Computed properties of NdFeS3 (Pm-3m)

NdFeS3 was modelled from LaFeS3 (Pm-3m; itself made from LaTiO3 by substitution) by replacing La by Nd.

How was it computed?
PBEsol: plane-wave DFT (VASP), gave the structure
PET-OMat-S: machine-learned potential, relaxed for itself
r2SCAN: meta-GGA DFT (VASP), at the PBEsol geometry

Computing times, on virtual CPUs of a shared server
Method | k-points | One run
PBEsol (VASP) | 9×9×9 | 3.6 min on 1 CPU
r2SCAN (VASP) | 9×9×9 | 10 min on 1 CPU
PET-OMat-S | n/a | under 1 s on 1 CPU
One run is the wall time to compute the 5-atom cell from scratch, at fixed geometry with those k-points, plus any analysis of its bands, orbitals and charges, which differs between methods.

A machine-learned potential finds that this structure, once disturbed, distorts and gains at least 238 meV per atom. The formation energy's elemental references include the S8 molecule. PBEsol: Without U the 4f levels lie too near the Fermi level. r2SCAN: Without U the 4f levels lie too near the Fermi level. Bulk NdFeS3 was computed with parallel spins. At its relaxed geometry under PBEsol, the lower of two antiparallel starts ends within 15 meV per magnetic atom, so the true order is left open.

Where are the atoms?
data_NdFeS3
_symmetry_space_group_name_H-M 'Pm-3m'
_symmetry_Int_Tables_number 221
_cell_length_a 4.49
_cell_length_b 4.49
_cell_length_c 4.49
_cell_angle_alpha 90
_cell_angle_beta 90
_cell_angle_gamma 90
loop_
_atom_site_label
_atom_site_fract_x
_atom_site_fract_y
_atom_site_fract_z
S1 0 0.5 0.5
Fe1 0.5 0.5 0.5
Nd1 0 0 0

What does the calculation predict?
Property | Method and value
Formation energy (eV/atom) | PBEsol gives −1.013, PET-OMat-S gives −0.909
Spin moment per atom (μB) | PBEsol gives 1.19, r2SCAN gives 1.35
Volume per atom (Å³) | PBEsol gives 18.10, PET-OMat-S gives 18.79
Bulk modulus (GPa) | PET-OMat-S gives 86

It has no band gap in PBEsol, and the states at the Fermi level are mainly Nd f and Fe d.

What is known of its stability?
At 0 K, PET-OMat-S finds it unstable, with imaginary vibration at the zone centre (down to 144i cm⁻¹).